Computed properties of C3F3BrN2S3 (P21/m)

This crystal was derived from C3H3BrN2O3 (P21) by replacing O by S, then replacing H by F.

Our DFT code relaxed the cell in r2SCAN+D3(BJ), with our DFT code's soft PAW datasets, plane waves to 500 eV, Gaussian smearing of 0.02 eV. A copy was also relaxed with the hybrid HSE06+D3(BJ) (our DFT code).

Computing times, on virtual CPUs of a shared AMD EPYC server
Method | k-points | One run
r2SCAN+D3(BJ) (our DFT code) | 3×3×3 | 69 s on 1 CPU
r2SCAN+D3(BJ)+SOC (our DFT code) | 3×3×3 | 2.1 min on 4 CPUs
PBEsol0 (VASP) | 2×2×2 | not given
HSE06+D3(BJ) (our DFT code) | 3×3×3 | 88 s on 2 CPUs
One run is the wall time to compute the 24-atom cell from scratch, at fixed geometry with those k-points, plus any analysis of its bands, orbitals and charges, which differs between methods. Semilocal runs correct the energies, forces and stresses of HSE06+D3(BJ) (our DFT code) for a coarse k-mesh, and a single run's time leaves them out.

An atom moved by 0.8 Å as the cell relaxed, so its bonds may not be those that it was built with. The formation energy's elemental references include the Br2 molecule, diamond-cubic C and the S8 molecule. HSE06+D3(BJ) (our DFT code): In tests on layered crystals, this functional made a layer's own lattice about 1% too small, and put the layers about 3% too close. The HSE06+D3(BJ) k-mesh is coarse, which can put its gap about 0.05 eV off.

Property | Method and value
Band gap (eV) | r2SCAN+D3(BJ) gives 1.79, HSE06+D3(BJ) gives 2.51
Formation energy (eV/atom) | r2SCAN+D3(BJ) gives −0.384, HSE06+D3(BJ) gives −0.360
Volume per atom (Å³) | r2SCAN+D3(BJ) gives 18.25, HSE06+D3(BJ) gives 18.58
Harmonic-mean electron mass (m_e) | r2SCAN+D3(BJ) gives 3.529, HSE06+D3(BJ) gives 3.452

In r2SCAN+D3(BJ) the gap is indirect; the valence edge is mainly S p; the conduction edge is mainly N p, S p and C p.

At 0 K, rVV10 in our DFT code finds almost no stiffness against one strain.

data_C3F3BrN2S3
_symmetry_space_group_name_H-M 'P21/m'
_symmetry_Int_Tables_number 11
_cell_length_a 7.053
_cell_length_b 7.026
_cell_length_c 8.854
_cell_angle_alpha 90
_cell_angle_beta 93.25
_cell_angle_gamma 90
loop_
_atom_site_label
_atom_site_fract_x
_atom_site_fract_y
_atom_site_fract_z
F1 0.231 0.25 0.1504
F2 0.6682 0.5967 0.0409
C1 0.1333 0.75 0.3731
C2 0.2362 0.25 0.9994
C3 0.0257 0.25 0.7323
N1 0.1917 0.25 0.6721
N2 0.0819 0.75 0.5174
S1 0.0111 0.75 0.0742
S2 0.1624 0.25 0.4887
S3 0.7838 0.25 0.3215
Br1 0.3841 0.75 0.3256